Relaxed structures: Ag2F

Films of Ag2F with (11-20) faces were cut to different thicknesses. Each has the bulk's composition, and bare surfaces. The in-plane lattice was held at the bulk's, and all atoms relaxed.

The (11-20) surface of Ag2F (P-3m1), 4.4 Å film, relaxed in PBEsol (VASP):
9
Lattice="5.7354 0 0 0 5.0948 0 0 0 15.9414" pbc="T T F"
F 0 2.547 6.432
Ag 1.851 0.987 6.599
Ag 3.884 4.108 6.599
F 0 0 7.971
Ag 4.101 1.66 7.971
Ag 1.634 3.435 7.971
Ag 1.851 0.987 9.343
Ag 3.884 4.108 9.343
F 0 2.547 9.51

The (11-20) surface of Ag2F (P-3m1), 5.9 Å film, relaxed in PBEsol (VASP):
12
Lattice="5.7354 0 0 0 5.0948 0 0 0 17.4121" pbc="T T F"
F 0 2.547 6.478
Ag 1.777 0.896 6.611
Ag 3.959 4.199 6.611
Ag 3.997 1.682 7.925
Ag 1.738 3.413 7.925
F 0 0 7.953
Ag 1.738 0.865 9.487
F 0 2.547 9.46
Ag 3.997 4.229 9.487
Ag 3.959 1.652 10.802
Ag 1.777 3.443 10.802
F 0 0 10.934

The (11-20) surface of Ag2F (P-3m1), 7.4 Å film, relaxed in PBEsol (VASP):
15
Lattice="5.7354 0 0 0 5.0948 0 0 0 18.8828" pbc="T T F"
F 0 2.547 6.422
Ag 1.794 0.905 6.638
Ag 3.942 4.189 6.638
Ag 4.046 1.694 7.907
Ag 1.69 3.401 7.907
F 0 0 7.968
Ag 1.847 0.91 9.441
F 0 2.547 9.441
Ag 3.888 4.185 9.441
F 0 0 10.915
Ag 4.046 1.694 10.976
Ag 1.69 3.401 10.976
Ag 1.794 0.905 12.245
Ag 3.942 4.189 12.245
F 0 2.547 12.461
